Relaxed structures: Co6Ga5Al

One point defect at a time was put into Co6Ga5Al: Co vacancy (next to 1 Al and 7 Ga); Ga vacancy (site 2 of 3). The perfect cell has 36 atoms. Its lattice was held, and the atoms relaxed.

A neutral Co vacancy (next to 1 Al and 7 Ga) in Co6Ga5Al (Cmmm), 36-atom cell, relaxed in r2SCAN:
35
Lattice="-4.0167 0 5.6809 6.025 -6.026 0 6.025 6.026 0" pbc="T T T"
Ga 6.023 -4.019 0.005
Ga 8.032 -2.008 0.009
Ga 2.011 -0.084 0.041
Ga 6.022 0.001 0.008
Ga 8.036 2.094 0.047
Ga 6.111 4.02 0.036
Ga 3.931 -2.007 0.061
Co 4.04 -4.04 1.424
Co -0.019 0.025 1.409
Co 4.036 0.024 1.418
Co 8.033 0.024 1.415
Co 2.008 1.989 1.418
Co 6.002 1.986 1.415
Co 4.035 4.016 1.387
Co 6.006 -2.013 1.456
Ga 2.005 -3.96 2.803
Ga 0.085 -1.992 2.779
Ga 3.931 -1.991 2.805
Ga 8.035 -1.987 2.83
Al 2.005 -0.058 2.811
Al 10.044 -0.001 2.834
Ga 4.021 1.987 2.835
Al 6.026 0.004 2.853
Ga -0.001 1.984 2.853
Co 4.033 4.008 4.174
Co 4.004 -4.019 4.26
Co 1.992 -2.009 4.339
Co 6.025 -2.012 4.259
Co -0.003 -0.026 4.263
Co 4.006 0 4.268
Co 8.047 0.003 4.264
Co 2.021 2.01 4.257
Co 6.025 2.032 4.259
Ga 6.025 0.005 5.668
Ga -0.001 2.002 5.667

A neutral Co vacancy (next to 1 Al and 7 Ga) in Co6Ga5Al (Cmmm), 36-atom cell, relaxed in PBEsol:
35
Lattice="-4.0115 0 5.674 6.0173 -6.0171 0 6.0173 6.0171 0" pbc="T T T"
Ga 6.016 -4.013 0.004
Ga 8.023 -2.005 0.011
Ga 2.009 -0.079 0.038
Ga 6.016 0.001 0.006
Ga 8.026 2.087 0.045
Ga 6.101 4.014 0.034
Ga 3.927 -2.004 0.06
Co 4.034 -4.031 1.422
Co -0.019 0.024 1.405
Co 4.031 0.023 1.413
Co 8.023 0.028 1.41
Co 2.006 1.986 1.416
Co 5.994 1.986 1.413
Co 4.033 4.007 1.387
Co 5.996 -2.012 1.451
Ga 2.002 -3.958 2.802
Ga 0.082 -1.989 2.778
Ga 3.93 -1.988 2.804
Ga 8.023 -1.984 2.825
Al 2.003 -0.058 2.807
Al 10.03 0 2.832
Ga 4.014 1.983 2.832
Al 6.02 0.004 2.851
Ga 0.002 1.98 2.851
Co 4.027 4 4.173
Co 3.998 -4.006 4.252
Co 1.99 -2.008 4.332
Co 6.018 -2.012 4.255
Co -0.003 -0.028 4.261
Co 4 -0.003 4.263
Co 8.037 0 4.265
Co 2.02 2.012 4.255
Co 6.017 2.034 4.256
Ga 6.015 0.004 5.659
Ga -0.002 1.999 5.658

A neutral Ga vacancy (site 2 of 3) in Co6Ga5Al (Cmmm), 36-atom cell, relaxed in r2SCAN:
35
Lattice="-4.0167 0 5.6809 6.025 -6.026 0 6.025 6.026 0" pbc="T T T"
Ga 3.963 -2.062 0.003
Ga 8.033 -1.999 0
Ga 2.008 -0.011 0
Ga 9.99 0.058 0.002
Ga 4.025 2.008 0.005
Co 4.03 -4.013 1.444
Co 2.008 -2.007 1.431
Co 6.019 -2.003 1.415
Co -0.007 -0.008 1.408
Co 4.024 0 1.403
Co 8.033 -0.011 1.423
Co 2.014 2.011 1.415
Co 6.006 2.014 1.429
Co 4.024 4.017 1.408
Ga 0 -1.996 2.84
Ga 4.013 -1.983 2.845
Ga 8.037 -1.983 2.836
Al 2.013 -0.007 2.836
Al 6.025 0.01 2.84
Ga 0 1.988 2.84
Ga 8.025 1.987 2.769
Al 4.012 6.019 2.845
Ga 4.025 1.987 2.912
Co 1.995 2.013 4.237
Co 4.011 -4.015 4.266
Co 2.001 -2.009 4.273
Co 6.031 -2.003 4.266
Co 0.007 -0.008 4.273
Co 4.017 -0.011 4.258
Co 8.026 0 4.278
Co 6.044 2.014 4.252
Co 4.017 4.019 4.25
Ga 2 -4.018 5.676
Ga 2.06 0.058 5.678
Ga 2.062 3.964 5.678

A neutral Ga vacancy (site 2 of 3) in Co6Ga5Al (Cmmm), 36-atom cell, relaxed in PBEsol:
35
Lattice="-4.0115 0 5.674 6.0173 -6.0171 0 6.0173 6.0171 0" pbc="T T T"
Ga 3.96 -2.056 0.004
Ga 8.023 -1.995 0
Ga 2.006 -0.012 0
Ga 9.979 0.056 0.004
Ga 4.02 2.005 0.002
Co 4.018 -4.004 1.442
Co 2.005 -2.014 1.426
Co 6.01 -2.002 1.412
Co -0.008 -0.009 1.403
Co 4.02 -0.001 1.396
Co 8.023 -0.003 1.415
Co 2.013 2.01 1.413
Co 6.003 2.013 1.423
Co 4.02 4.009 1.404
Ga 0 -1.992 2.837
Ga 4.008 -1.977 2.844
Ga 8.027 -1.977 2.83
Al 2.011 -0.01 2.829
Al 6.017 0.009 2.837
Ga 0 1.984 2.837
Ga 8.013 1.983 2.775
Al 4.007 6.007 2.845
Ga 4.022 1.983 2.899
Co 1.999 2.013 4.231
Co 4.012 4.003 4.248
Co 4.005 -4.007 4.261
Co 1.997 -2.008 4.27
Co 6.025 -2.002 4.262
Co 0.008 -0.009 4.271
Co 4.012 -0.003 4.259
Co 8.015 -0.001 4.278
Co 6.032 2.013 4.251
Ga 1.997 -4.012 5.672
Ga 2.056 0.056 5.67
Ga 2.057 3.961 5.67
